Relaxed structures: MnCoPtNi

In MnCoPtNi, a fraction x of the Mn atoms was replaced by W. Every composition used one cell of 12 atoms with 3 of these sites, and the atoms and the lattice relaxed.

MnCoPtNi (P-1), spin-polarized, relaxed in r2SCAN:
{"group": "P-1", "cell": {"a": 3.657, "b": 3.749, "c": 3.759, "alpha": 90.03, "beta": 90.01, "gamma": 90.06}, "sites": [["Co", "1g", 0, 0.5, 0.5], ["Mn", "1a", 0, 0, 0], ["Ni", "1e", 0.5, 0.5, 0], ["Pt", "1f", 0.5, 0, 0.5]]}

MnCoPtNi (P-1), spin-polarized, relaxed in PBEsol:
{"group": "P-1", "cell": {"a": 3.584, "b": 3.61, "c": 3.672, "alpha": 89.99, "beta": 89.99, "gamma": 89.99}, "sites": [["Co", "1e", 0.5, 0.5, 0], ["Mn", "1a", 0, 0, 0], ["Ni", "1f", 0.5, 0, 0.5], ["Pt", "1g", 0, 0.5, 0.5]]}

MnCoPtNi (P-1), spin-polarized, relaxed in HSE06:
{"group": "P-1", "cell": {"a": 3.674, "b": 3.793, "c": 3.919, "alpha": 90.02, "beta": 90.04, "gamma": 90.04}, "sites": [["Co", "1g", 0, 0.5, 0.5], ["Mn", "1a", 0, 0, 0], ["Ni", "1f", 0.5, 0, 0.5], ["Pt", "1e", 0.5, 0.5, 0]]}

Mn2WCo3Pt3Ni3 (P-1), spin-polarized, relaxed in PBEsol:
{"group": "P-1", "cell": {"a": 5.117, "b": 5.184, "c": 6.345, "alpha": 88.08, "beta": 89.23, "gamma": 60.97}, "sites": [["Co", "1d", 0.5, 0, 0], ["Co", "2i", 0.1609, 0.6705, 0.33], ["Mn", "2i", 0.3369, 0.332, 0.6683], ["Ni", "1c", 0, 0.5, 0], ["Ni", "2i", 0.3331, 0.835, 0.6677], ["Pt", "1e", 0.5, 0.5, 0], ["Pt", "2i", 0.1652, 0.17, 0.3356], ["W", "1a", 0, 0, 0]]}

Mn2WCo3Pt3Ni3 (P-1), spin-polarized, relaxed in HSE06:
{"group": "P-1", "cell": {"a": 5.23, "b": 5.364, "c": 6.527, "alpha": 87.13, "beta": 89.34, "gamma": 61.19}, "sites": [["Co", "1c", 0, 0.5, 0], ["Co", "2i", 0.3339, 0.8374, 0.6677], ["Mn", "2i", 0.3315, 0.3358, 0.6651], ["Ni", "1d", 0.5, 0, 0], ["Ni", "2i", 0.1632, 0.6663, 0.3303], ["Pt", "1e", 0.5, 0.5, 0], ["Pt", "2i", 0.1661, 0.1621, 0.3301], ["W", "1a", 0, 0, 0]]}

MnW2Co3Pt3Ni3 (P-1), spin-polarized, relaxed in PBEsol (doubtful: it relaxed to a cell whose proportions differ from the given one's by over 8%):
{"group": "P-1", "cell": {"a": 5.13, "b": 5.217, "c": 6.37, "alpha": 87.23, "beta": 88.61, "gamma": 61.59}, "sites": [["Co", "1f", 0.5, 0, 0.5], ["Co", "2i", 0.1774, 0.6568, 0.8405], ["Mn", "1b", 0, 0, 0.5], ["Ni", "1g", 0, 0.5, 0.5], ["Ni", "2i", 0.3371, 0.8299, 0.1646], ["Pt", "1h", 0.5, 0.5, 0.5], ["Pt", "2i", 0.1675, 0.1641, 0.832], ["W", "2i", 0.3303, 0.3338, 0.165]]}

MnW2Co3Pt3Ni3 (P-1), spin-polarized, relaxed in HSE06 (doubtful):
{"group": "P-1", "cell": {"a": 5.311, "b": 5.332, "c": 6.521, "alpha": 88.97, "beta": 89.41, "gamma": 60.42}, "sites": [["Co", "1d", 0.5, 0, 0], ["Co", "2i", 0.1671, 0.6669, 0.3321], ["Mn", "1e", 0.5, 0.5, 0], ["Ni", "1c", 0, 0.5, 0], ["Ni", "2i", 0.3305, 0.8354, 0.6645], ["Pt", "1a", 0, 0, 0], ["Pt", "2i", 0.3339, 0.3302, 0.6627], ["W", "2i", 0.1587, 0.169, 0.3345]]}

WCoPtNi (P-1), relaxed in r2SCAN:
{"group": "P-1", "cell": {"a": 3.526, "b": 3.731, "c": 3.887, "alpha": 89.99, "beta": 90.0, "gamma": 89.99}, "sites": [["Co", "1e", 0.5, 0.5, 0], ["Ni", "1f", 0.5, 0, 0.5], ["Pt", "1g", 0, 0.5, 0.5], ["W", "1a", 0, 0, 0]]}

WCoPtNi (started in P-1), relaxed in PBEsol (doubtful: it relaxed to a cell whose proportions differ from the given one's by over 8%):
{"group": "Pmmm", "cell": {"a": 3.528, "b": 3.715, "c": 3.863}, "sites": [["Co", "1f", 0.5, 0.5, 0], ["Ni", "1d", 0.5, 0, 0.5], ["Pt", "1g", 0, 0.5, 0.5], ["W", "1a", 0, 0, 0]]}

WCoPtNi (P-1), relaxed in HSE06:
{"group": "P-1", "cell": {"a": 3.468, "b": 3.737, "c": 3.907, "alpha": 90.02, "beta": 90.01, "gamma": 90.01}, "sites": [["Co", "1e", 0.5, 0.5, 0], ["Ni", "1f", 0.5, 0, 0.5], ["Pt", "1g", 0, 0.5, 0.5], ["W", "1a", 0, 0, 0]]}
